Relaxed structures: In2Ga4NSb5

In In2Ga4NSb5, every Ga atom was replaced by B or Al. Each began in the structure of In2Ga4NSb5, and the atoms and the lattice relaxed within its symmetry.

In2Ga4NSb5 (P3m1), unstable to distortion according to a learned potential, relaxed in PBEsol (VASP):
{"group": "P3m1", "cell": {"a": 4.243, "c": 21.234}, "sites": [["Ga", "1b", "1/3", "2/3", 0.0014], ["Ga", "1b", "1/3", "2/3", 0.3641], ["Ga", "1c", "2/3", "1/3", 0.4707], ["Ga", "1c", "2/3", "1/3", 0.8326], ["In", "1b", "1/3", "2/3", 0.6564], ["In", "1c", "2/3", "1/3", 0.1838], ["N", "1b", "1/3", "2/3", 0.4544], ["Sb", "1b", "1/3", "2/3", 0.1253], ["Sb", "1b", "1/3", "2/3", 0.7888], ["Sb", "1c", "2/3", "1/3", 0.3146], ["Sb", "1c", "2/3", "1/3", 0.5983], ["Sb", "1c", "2/3", "1/3", 0.9576]]}

In2Al4NSb5 (P3m1), held on the lattice of In2Ga4NSb5, relaxed in PBEsol (VASP):
{"group": "P3m1", "cell": {"a": 4.243, "c": 21.234}, "sites": [["Al", "1b", "1/3", "2/3", 0.0026], ["Al", "1b", "1/3", "2/3", 0.3682], ["Al", "1c", "2/3", "1/3", 0.4687], ["Al", "1c", "2/3", "1/3", 0.8305], ["In", "1b", "1/3", "2/3", 0.6526], ["In", "1c", "2/3", "1/3", 0.1862], ["N", "1b", "1/3", "2/3", 0.4555], ["Sb", "1b", "1/3", "2/3", 0.1283], ["Sb", "1b", "1/3", "2/3", 0.7852], ["Sb", "1c", "2/3", "1/3", 0.3179], ["Sb", "1c", "2/3", "1/3", 0.5954], ["Sb", "1c", "2/3", "1/3", 0.957]]}
